Relaxed structures: SnGe

The amount of P in SnGe was varied, by putting it in place of one Ge atom (next to 2 Ge and 2 Sn) in cells of 32, 16 and 8 atoms. In each cell the atoms and the lattice relaxed.

SnGe (Pm), relaxed in PBEsol (GPAW):
{"group": "Pm", "cell": {"a": 6.11, "b": 4.308, "c": 8.659, "beta": 90.1}, "sites": [["Ge", "1a", 0.0237, 0, 0.0083], ["Ge", "1a", 0.9909, 0, 0.4924], ["Ge", "1b", 0.2438, 0.5, 0.012], ["Ge", "1b", 0.4901, 0.5, 0.2383], ["Sn", "1a", 0.7417, 0, 0.242], ["Sn", "1a", 0.777, 0, 0.7569], ["Sn", "1b", 0.242, 0.5, 0.4883], ["Sn", "1b", 0.4909, 0.5, 0.7618]]}

SnGe (Pm), relaxed in r2SCAN+rVV10 (VASP):
{"group": "Pm", "cell": {"a": 6.111, "b": 4.31, "c": 8.66, "beta": 90.1}, "sites": [["Ge", "1a", 0.0241, 0, 0.0085], ["Ge", "1a", 0.9907, 0, 0.4923], ["Ge", "1b", 0.2441, 0.5, 0.0123], ["Ge", "1b", 0.4897, 0.5, 0.2379], ["Sn", "1a", 0.7414, 0, 0.242], ["Sn", "1a", 0.7772, 0, 0.757], ["Sn", "1b", 0.2416, 0.5, 0.488], ["Sn", "1b", 0.4912, 0.5, 0.762]]}

SnGe (Pm), relaxed in LDA (CP2K):
{"group": "Pm", "cell": {"a": 6.012, "b": 4.247, "c": 8.523, "beta": 90.12}, "sites": [["Ge", "1a", 0.0231, 0, 0.008], ["Ge", "1a", 0.9913, 0, 0.4929], ["Ge", "1b", 0.2443, 0.5, 0.0116], ["Ge", "1b", 0.4901, 0.5, 0.2383], ["Sn", "1a", 0.7419, 0, 0.2423], ["Sn", "1a", 0.7749, 0, 0.7569], ["Sn", "1b", 0.2422, 0.5, 0.4888], ["Sn", "1b", 0.4922, 0.5, 0.7614]]}

P substituting for Ge (next to 2 Ge and 2 Sn) in SnGe (Pm), 6.25% P, relaxed in PBEsol (GPAW):
32
Lattice="-6.0537 8.7252 -0.0092 -6.0537 -8.7252 -0.0092 -6.0407 0 8.5956" pbc="T T T"
Sn -9.144 -2.167 2.028
Sn -3.048 -2.195 2.015
Sn -13.442 0 2.023
Sn -9.144 2.167 2.028
Sn -3.048 2.195 2.015
Sn -7.412 -4.341 2.07
Sn -7.42 0 2.079
Sn -7.412 4.341 2.07
Ge -12.123 0 4.329
Sn -10.632 -6.541 4.374
Ge -12.152 -4.36 4.357
Sn -10.627 -2.181 4.404
Ge -6.068 0 4.358
Sn -10.627 2.181 4.404
Ge -12.152 4.36 4.357
Sn -10.632 6.541 4.374
Sn -13.682 -4.338 6.524
Ge -15.203 -2.158 6.541
Sn -13.67 0 6.49
Sn -7.581 0 6.537
Ge -15.203 2.158 6.541
Sn -13.682 4.338 6.524
Ge -9.102 -2.187 6.573
Ge -9.102 2.187 6.573
Ge -10.69 -6.547 8.49
Ge -11.934 -4.338 8.511
Ge -10.643 -2.168 8.489
P -17.971 0 8.5
Ge -11.932 0 8.509
Ge -10.643 2.168 8.489
Ge -11.934 4.338 8.511
Ge -10.69 6.547 8.49

P substituting for Ge (next to 2 Ge and 2 Sn) in SnGe (Pm), 6.25% P, relaxed in LDA (CP2K):
32
Lattice="-5.9588 8.5988 -0.0101 -5.9588 -8.5988 -0.0101 -5.9446 0 8.4655" pbc="T T T"
Sn -7.305 -4.28 2.038
Sn -2.995 -2.161 1.989
Sn -8.994 -2.138 2
Sn -13.244 0 1.999
Sn -7.316 0 2.045
Sn -8.994 2.138 2
Sn -2.995 2.161 1.989
Sn -7.305 4.28 2.038
Sn -10.462 -6.449 4.304
Ge -5.999 -4.301 4.293
Sn -10.458 -2.148 4.33
Ge -11.934 0 4.264
Ge -5.974 0 4.287
Sn -10.458 2.148 4.33
Ge -5.999 4.301 4.293
Sn -10.462 6.449 4.304
Sn -13.461 -4.278 6.419
Ge -14.963 -2.131 6.44
Sn -13.457 0 6.394
Sn -7.464 0 6.432
Ge -14.963 2.131 6.44
Sn -13.461 4.278 6.419
Ge -8.96 -2.156 6.472
Ge -8.96 2.156 6.472
Ge -10.516 -6.436 8.363
Ge -11.75 -4.267 8.385
Ge -10.47 -2.134 8.362
P -17.685 0 8.372
Ge -11.746 0 8.383
Ge -10.47 2.134 8.362
Ge -11.75 4.267 8.385
Ge -10.516 6.436 8.363

P substituting for Ge (next to 2 Ge and 2 Sn) in SnGe (Pm), 12.5% P, relaxed in PBEsol (GPAW):
16
Lattice="-5.9943 4.4035 -0.0099 5.9943 4.4035 0.0099 -0.0139 4.4035 -8.5777" pbc="T T T"
Sn -1.382 4.403 -6.576
Sn -3.05 6.638 -6.579
Sn 2.945 6.573 -6.569
Sn -1.329 8.807 -6.477
Ge -0.03 4.403 -4.28
Sn -4.529 6.609 -4.191
Sn 1.466 6.601 -4.181
Ge -0.02 8.807 -4.171
Sn -1.542 4.403 -2.093
Sn 4.416 4.403 -2.001
Ge -3.05 6.579 -2.003
Ge 2.944 6.632 -1.994
Ge 1.362 2.177 -0.096
P -5.823 4.403 -0.092
Ge 0.182 4.403 -0.078
Ge 1.362 6.63 -0.096

P substituting for Ge (next to 2 Ge and 2 Sn) in SnGe (Pm), 12.5% P, relaxed in LDA (CP2K):
16
Lattice="-5.893 4.3495 -0.0107 5.893 4.3495 0.0107 -0.0151 4.3495 -8.4445" pbc="T T T"
Sn -1.365 4.35 -6.464
Sn 2.9 6.498 -6.463
Sn -2.994 6.551 -6.474
Sn -1.326 8.699 -6.384
Ge -0.026 4.35 -4.208
Sn -4.452 6.526 -4.131
Sn 1.441 6.522 -4.12
Ge -0.022 8.699 -4.119
Sn -1.519 4.35 -2.056
Sn 4.344 4.35 -1.978
Ge -3 6.501 -1.973
Ge 2.893 6.548 -1.963
Ge 1.339 2.164 -0.092
P -5.716 4.35 -0.088
Ge 0.179 4.35 -0.073
Ge 1.339 6.535 -0.092

P substituting for Ge (next to 2 Ge and 2 Sn) in SnGe (Pm), 25% P, relaxed in PBEsol (GPAW):
8
Lattice="0 -4.4783 0 -5.8277 0 -0.0102 -0.0145 0 -8.5443" pbc="T T T"
Sn -2.969 -2.239 -6.601
Sn -1.312 0 -6.533
Sn -4.356 -2.239 -4.167
Ge -5.812 0 -4.225
Sn -1.513 0 -2.024
Ge -2.961 -2.239 -1.933
Ge -4.636 -2.239 -0.103
P -5.624 0 -0.098

P substituting for Ge (next to 2 Ge and 2 Sn) in SnGe (Pm), 25% P, relaxed in r2SCAN+rVV10 (VASP):
8
Lattice="0 -4.4821 0 -5.834 0 -0.0099 -0.0142 0 -8.5609" pbc="T T T"
Sn -2.972 -2.241 -6.611
Sn -1.311 0 -6.543
Sn -4.367 -2.241 -4.173
Ge -5.823 0 -4.231
Sn -1.516 0 -2.031
Ge -2.967 -2.241 -1.939
Ge -4.631 -2.241 -0.106
P -5.627 0 -0.1

P substituting for Ge (next to 2 Ge and 2 Sn) in SnGe (Pm), 25% P, relaxed in LDA (CP2K):
8
Lattice="0 -4.416 0 -5.7439 0 -0.0101 -0.0143 0 -8.4292" pbc="T T T"
Sn -2.921 -2.208 -6.503
Sn -1.304 0 -6.438
Ge -5.731 0 -4.169
Sn -4.297 -2.208 -4.118
Sn -1.49 0 -2.001
Ge -2.92 -2.208 -1.917
Ge -4.554 -2.208 -0.101
P -5.544 0 -0.091
